Crystal record: SrLiCuO2 (Imma)

SrLiCuO2 was modelled from SrCu2O2 (I41/amd) by making a 1 + 1 superlattice of Cu and Li (001) planes.

Method
HSE06: hybrid DFT (VASP), gave the structure
r2SCAN: meta-GGA DFT (VASP), relaxed for itself
MACE-MPA-0: machine-learned potential, relaxed for itself
rSCAN: meta-GGA DFT (VASP), at the HSE06 geometry

Computing times, on virtual CPUs of a shared AMD EPYC server
Method | k-points | One run
HSE06 (VASP) | 3×3×3 | not given
r2SCAN (VASP) | 5×5×5 | not given
rSCAN (VASP) | 5×5×5 | not given
PBE0 (Quantum ESPRESSO) | 3×3×3 | 14 min on 16 CPUs
MACE-MPA-0 | n/a | under 1 s on 1 CPU
One run is the wall time to compute the 10-atom cell from scratch, at fixed geometry with those k-points, plus any analysis of its bands, orbitals and charges, which differs between methods. Semilocal runs correct the energies, forces and stresses of HSE06 (VASP) for a coarse k-mesh, and a single run's time leaves them out.

The HSE06 k-mesh is coarse, which can put its gap about 0.05 eV off.

Structure
data_SrLiCuO2
_symmetry_space_group_name_H-M 'Imma'
_symmetry_Int_Tables_number 74
_cell_length_a 5.21
_cell_length_b 5.541
_cell_length_c 9.898
_cell_angle_alpha 90
_cell_angle_beta 90
_cell_angle_gamma 90
loop_
_atom_site_label
_atom_site_fract_x
_atom_site_fract_y
_atom_site_fract_z
O1 0 0.25 0.6189
O2 0 0.25 0.1195
Li1 0 0 0
Cu1 0.25 0.25 0.75
Sr1 0 0.25 0.3675

Sr has 6 O at 2.45 to 2.77 Å.

Properties
Property | HSE06 | r2SCAN | MACE-MPA-0 | rSCAN
Band gap (eV) | 3.43 | 2.25 | n/a | 2.25
Formation energy (eV/atom) | −1.786 | −1.894 | −1.806 | n/a
Volume per atom (Å³) | 14.29 | 14.20 | 14.49 | n/a
Bulk modulus (GPa) | n/a | n/a | 74 | n/a
Harmonic-mean electron mass (m_e) | 0.911 | 0.918 | n/a | 0.896
Harmonic-mean hole mass (m_e) | 0.83 | 0.86 | n/a | 0.87

In HSE06 the gap is indirect. In VASP, PBEsol gives a harmonic-mean electron mass of 0.948 m_e (while in Quantum ESPRESSO it gives 1.043 m_e).

Stability
At 0 K, MACE-MPA-0 finds it unstable, with imaginary vibration at the zone centre (down to 107i cm⁻¹).